Relaxed structures: Ti2InS

Films of Ti2InS with (11-20) faces were cut to different thicknesses. Each has the bulk's composition, and bare surfaces. Indices refer to the conventional cell of the ordered crystal (R3m). The in-plane lattice was held at the bulk's, and all atoms relaxed.

The (11-20) surface of Ti2InS (R3m), 5.0 Å film, relaxed in PBEsol:
12
Lattice="7.3836 0.0003 0 -1.5105 5.5833 0 0 0 16.3401" pbc="T T F"
S -0.06 4.94 6.223
In 5.102 0.386 6.623
Ti 2.501 1.308 6.875
Ti 6.41 2.908 6.877
Ti 0.11 0.004 8.17
S 0.801 2.214 8.17
In 4.011 3.432 8.17
Ti 1.375 4.494 8.17
Ti 2.501 1.308 9.465
Ti 6.41 2.908 9.463
In 5.102 0.386 9.717
S -0.06 4.94 10.117

The (11-20) surface of Ti2InS (R3m), 6.7 Å film, relaxed in PBEsol:
16
Lattice="7.3836 0.0003 0 -1.5105 5.5833 0 0 0 18.0102" pbc="T T F"
S -0.01 5.055 6.296
In 3.679 5.036 6.35
Ti 2.768 1.383 7.012
Ti 6.102 3.147 7.012
S 0.743 2.263 7.841
Ti 0.148 0.025 8.234
Ti 1.34 4.499 8.235
In 4.815 0.868 8.997
In 4.06 3.66 9.013
Ti 2.095 1.707 9.775
Ti -0.607 2.817 9.776
S -0.012 5.054 10.169
Ti 6.857 0.356 10.998
Ti 2.013 4.175 10.999
In 4.434 2.244 11.66
S 0.745 2.264 11.714

The (11-20) surface of Ti2InS (R3m), 8.4 Å film, relaxed in PBEsol:
20
Lattice="7.3836 0.0003 0 -1.5105 5.5833 0 0 0 19.6803" pbc="T T F"
S -0.021 4.966 6.1
In 5.079 0.411 6.761
Ti 6.45 2.975 6.796
Ti 2.477 1.33 6.861
S 0.744 2.18 8.112
Ti 1.389 4.446 8.051
Ti -1.38 5.5 8.057
In 4.099 3.292 8.219
In 4.975 0.342 9.84
Ti 2.221 1.623 9.84
Ti -0.739 2.746 9.84
S 0.009 4.964 9.84
In 4.099 3.292 11.461
S 0.744 2.18 11.568
Ti 1.389 4.446 11.63
Ti -1.38 5.5 11.623
Ti 2.477 1.33 12.819
In 5.079 0.411 12.92
Ti 6.45 2.975 12.885
S -0.021 4.966 13.581

The (11-20) surface of Ti2InS (R3m), 10.0 Å film, relaxed in PBEsol:
24
Lattice="7.3836 0.0003 0 -1.5105 5.5833 0 0 0 21.3503" pbc="T T F"
S -0.015 4.952 6.126
In 5.093 0.403 6.739
Ti 6.428 2.97 6.827
Ti 2.511 1.311 6.87
S 0.775 2.186 8.085
Ti 1.395 4.462 8.091
Ti -1.388 5.524 8.056
In 4.085 3.314 8.223
In 4.969 0.332 9.848
Ti 2.241 1.613 9.809
Ti 6.63 2.762 9.765
S -0.032 4.981 9.87
S 0.723 2.19 11.48
In 4.214 3.124 11.503
Ti 1.486 4.404 11.541
Ti 5.875 5.554 11.586
In 4.84 0.523 13.127
Ti 2.151 1.67 13.259
Ti -0.633 2.732 13.295
S 0.019 4.978 13.266
Ti 7.183 0.178 14.523
Ti 1.756 4.102 14.481
In 4.337 3.195 14.611
S 0.74 2.16 15.224
